Relaxed structures: YLuN2

The amount of S in YLuN2 was varied, by putting it in place of one N atom (next to 6 Y) in cells of 36 and 12 atoms. In each cell the atoms and the lattice relaxed.

YLuN2 (P-3m1), relaxed in PBEsol (VASP):
{"group": "P-3m1", "cell": {"a": 3.382, "c": 16.573}, "sites": [["Lu", "1a", 0, 0, 0], ["Lu", "2d", "1/3", "2/3", 0.163], ["N", "2c", 0, 0, 0.2443], ["N", "2d", "1/3", "2/3", 0.4148], ["N", "2d", "1/3", "2/3", 0.9185], ["Y", "1b", 0, 0, 0.5], ["Y", "2d", "1/3", "2/3", 0.6704]]}

YLuN2 (P-3m1), relaxed in SG4 (VASP):
{"group": "P-3m1", "cell": {"a": 3.382, "c": 16.571}, "sites": [["Lu", "1a", 0, 0, 0], ["Lu", "2d", "1/3", "2/3", 0.1632], ["N", "2c", 0, 0, 0.2446], ["N", "2d", "1/3", "2/3", 0.4149], ["N", "2d", "1/3", "2/3", 0.9184], ["Y", "1b", 0, 0, 0.5], ["Y", "2d", "1/3", "2/3", 0.6702]]}

S substituting for N (next to 6 Y) in YLuN2 (P-3m1), 5.56% S, relaxed in r2SCAN (VASP):
{"group": "P31m", "cell": {"a": 5.95, "c": 16.847}, "sites": [["Lu", "1a", 0, 0, 0.8383], ["Lu", "2b", "1/3", "2/3", 0.8417], ["Lu", "3c", 0, 0.3328, 0.0013], ["Lu", "3c", 0, 0.667, 0.1622], ["N", "1a", 0, 0, 0.0813], ["N", "2b", "1/3", "2/3", 0.0813], ["N", "2b", "1/3", "2/3", 0.5856], ["N", "3c", 0, 0.3314, 0.7582], ["N", "3c", 0, 0.3339, 0.243], ["N", "3c", 0, 0.6658, 0.9196], ["N", "3c", 0, 0.6684, 0.4124], ["S", "1a", 0, 0, 0.5853], ["Y", "1a", 0, 0, 0.3281], ["Y", "2b", "1/3", "2/3", 0.3251], ["Y", "3c", 0, 0.3549, 0.4935], ["Y", "3c", 0, 0.6442, 0.6764]]}

S substituting for N (next to 6 Y) in YLuN2 (P-3m1), 5.56% S, relaxed in PBEsol (VASP):
{"group": "P31m", "cell": {"a": 5.899, "c": 16.7}, "sites": [["Lu", "1a", 0, 0, 0.839], ["Lu", "2b", "1/3", "2/3", 0.8421], ["Lu", "3c", 0, 0.3329, 0.0017], ["Lu", "3c", 0, 0.6669, 0.1621], ["N", "1a", 0, 0, 0.0811], ["N", "2b", "1/3", "2/3", 0.0811], ["N", "2b", "1/3", "2/3", 0.5856], ["N", "3c", 0, 0.3307, 0.7582], ["N", "3c", 0, 0.3338, 0.2427], ["N", "3c", 0, 0.6659, 0.9195], ["N", "3c", 0, 0.669, 0.4123], ["S", "1a", 0, 0, 0.5852], ["Y", "1a", 0, 0, 0.3276], ["Y", "2b", "1/3", "2/3", 0.325], ["Y", "3c", 0, 0.3542, 0.4934], ["Y", "3c", 0, 0.6452, 0.6766]]}

S substituting for N (next to 6 Y) in YLuN2 (P-3m1), 5.56% S, relaxed in SG4 (VASP):
{"group": "P31m", "cell": {"a": 5.898, "c": 16.694}, "sites": [["Lu", "1a", 0, 0, 0.8387], ["Lu", "2b", "1/3", "2/3", 0.8418], ["Lu", "3c", 0, 0.3329, 0.0016], ["Lu", "3c", 0, 0.6669, 0.1621], ["N", "1a", 0, 0, 0.0813], ["N", "2b", "1/3", "2/3", 0.0813], ["N", "2b", "1/3", "2/3", 0.5856], ["N", "3c", 0, 0.3307, 0.758], ["N", "3c", 0, 0.3338, 0.2431], ["N", "3c", 0, 0.6659, 0.9195], ["N", "3c", 0, 0.6691, 0.4125], ["S", "1a", 0, 0, 0.5852], ["Y", "1a", 0, 0, 0.3276], ["Y", "2b", "1/3", "2/3", 0.325], ["Y", "3c", 0, 0.3539, 0.4933], ["Y", "3c", 0, 0.6451, 0.6764]]}

S substituting for N (next to 6 Y) in YLuN2 (P-3m1), 5.56% S, relaxed in HSE06 (VASP):
{"group": "P31m", "cell": {"a": 5.947, "c": 16.835}, "sites": [["Lu", "1a", 0, 0, 0.8375], ["Lu", "2b", "1/3", "2/3", 0.8411], ["Lu", "3c", 0, 0.3329, 0.0013], ["Lu", "3c", 0, 0.667, 0.1628], ["N", "1a", 0, 0, 0.0818], ["N", "2b", "1/3", "2/3", 0.0819], ["N", "2b", "1/3", "2/3", 0.5849], ["N", "3c", 0, 0.3312, 0.7565], ["N", "3c", 0, 0.3339, 0.2446], ["N", "3c", 0, 0.6659, 0.9192], ["N", "3c", 0, 0.6685, 0.4129], ["S", "1a", 0, 0, 0.5847], ["Y", "1a", 0, 0, 0.329], ["Y", "2b", "1/3", "2/3", 0.3257], ["Y", "3c", 0, 0.3557, 0.4936], ["Y", "3c", 0, 0.6441, 0.6757]]}

S substituting for N (next to 6 Y) in YLuN2 (P-3m1), 16.7% S, relaxed in r2SCAN (VASP):
12
Lattice="3.4577 0 0 -1.7288 2.9944 0 0 0 17.3438" pbc="T T T"
Lu 0 0 0.086
N 1.729 0.998 1.406
Lu 0 1.996 2.764
N 0 0 4.127
Y 1.729 0.998 5.488
N 0 1.996 7.008
Y 0 0 8.258
S 1.729 0.998 10.152
Y 0 1.996 12.033
N 0 0 13.293
Lu 1.729 0.998 14.751
N 0 1.996 16.026

S substituting for N (next to 6 Y) in YLuN2 (P-3m1), 16.7% S, relaxed in PBEsol (VASP):
12
Lattice="3.4261 0 0 -1.713 2.9671 0 0 0 17.2014" pbc="T T T"
Lu 0 0 0.083
N 1.713 0.989 1.394
Lu 0 1.978 2.737
N 0 0 4.092
Y 1.713 0.989 5.44
N 0 1.978 6.95
Y 0 0 8.191
S 1.713 0.989 10.069
Y 0 1.978 11.938
N 0 0 13.186
Lu 1.713 0.989 14.633
N 0 1.978 15.895

S substituting for N (next to 6 Y) in YLuN2 (P-3m1), 16.7% S, relaxed in SG4 (VASP):
12
Lattice="3.4253 0 0 -1.7127 2.9664 0 0 0 17.1955" pbc="T T T"
Lu 0 0 0.081
N 1.713 0.989 1.396
Lu 0 1.978 2.739
N 0 0 4.096
Y 1.713 0.989 5.442
N 0 1.978 6.95
Y 0 0 8.191
S 1.713 0.989 10.064
Y 0 1.978 11.928
N 0 0 13.177
Lu 1.713 0.989 14.623
N 0 1.978 15.888

S substituting for N (next to 6 Y) in YLuN2 (P-3m1), 16.7% S, relaxed in HSE06 (VASP):
12
Lattice="3.4546 0 0 -1.7273 2.9917 0 0 0 17.3617" pbc="T T T"
Lu 0 0 0.077
N 1.727 0.997 1.417
Lu 0 1.994 2.781
N 0 0 4.153
Y 1.727 0.997 5.512
N 0 1.994 7.024
Y 0 0 8.266
S 1.727 0.997 10.154
Y 0 1.994 12.032
N 0 0 13.285
Lu 1.727 0.997 14.745
N 0 1.994 16.042
